Ti8NiCu3 (P4/mmm)

The starting structure is Materials Project mp-1217065.

VASP relaxed the atoms and the lattice in PBE, with PBE PAW potentials (Ti_pv, Ni_pv, Cu), a 520 eV cutoff, Gaussian smearing of 0.1 eV and 9×9×1 k-points along the computed cell's own vectors. The spins are collinear and spin–orbit coupling is left out, so no moment has an orbital part. An atom's moment is the part within a sphere round it, so the atoms' moments needn't add up to the cell's.

Computing times, on virtual CPUs of a shared server
Method | k-points | Work | Runs | Total CPU time
PBE (VASP) | 9×9×1 | 1 cell of 12 atoms, relaxed | 6 | 5.3 h
A total includes any relaxation, mostly from another method's geometry, and further runs for band edges, spin states, other properties or references, whose cells and meshes can differ.

The PBE formation energy is against the pure elements, each relaxed by the same method, and has no fitted corrections. In a test on known compounds, such values lay typically 0.05 eV per atom from measured enthalpies, and over 0.18 in one case of ten. It doesn't show whether the crystal is stable against other compounds.

Property | Method and value
Net spin moment of the 12-atom cell | PBE gives 0.00 μB
Formation energy | PBE gives −0.162 eV/atom
Volume | PBE gives 15.28 Å³ per atom

In PBE the state given has no atom with a moment of 0.1 μB or more, and no gap or one of under 0.1 eV. Its spins started with sizes of 1.5 μB on Ni. The crystal was first relaxed from a start with parallel spins, and two other patterns of signs were then tried at that geometry. Both ended with much the same moments as the first. An order that wasn't tried may lie lower. The relaxation kept the symmetry of the atoms and their starting spins. Any distortions of under 0.02 Å were then averaged out.

The crystal is tetragonal (P4/mmm). Its 12-atom cell in fractional coordinates:
a, b, c = 2.948, 2.948, 21.101 Å; α, β, γ = 90°, 90°, 90°
Ti 0.5 0.5 0.0749
Ti 0 0 0.3284
Ti 0.5 0.5 0.5824
Ti 0 0 0.8364
Ti 0 0 0.1636
Ti 0.5 0.5 0.4176
Ti 0 0 0.6716
Ti 0.5 0.5 0.9251
Ni 0 0 0
Cu 0.5 0.5 0.2458
Cu 0 0 0.5
Cu 0.5 0.5 0.7542

Spin moments in μB, in the same order of atoms:
PBE: 0.00 0.00 0.00 0.00 0.00 0.00 0.00 0.00 0.00 0.00 0.00 0.00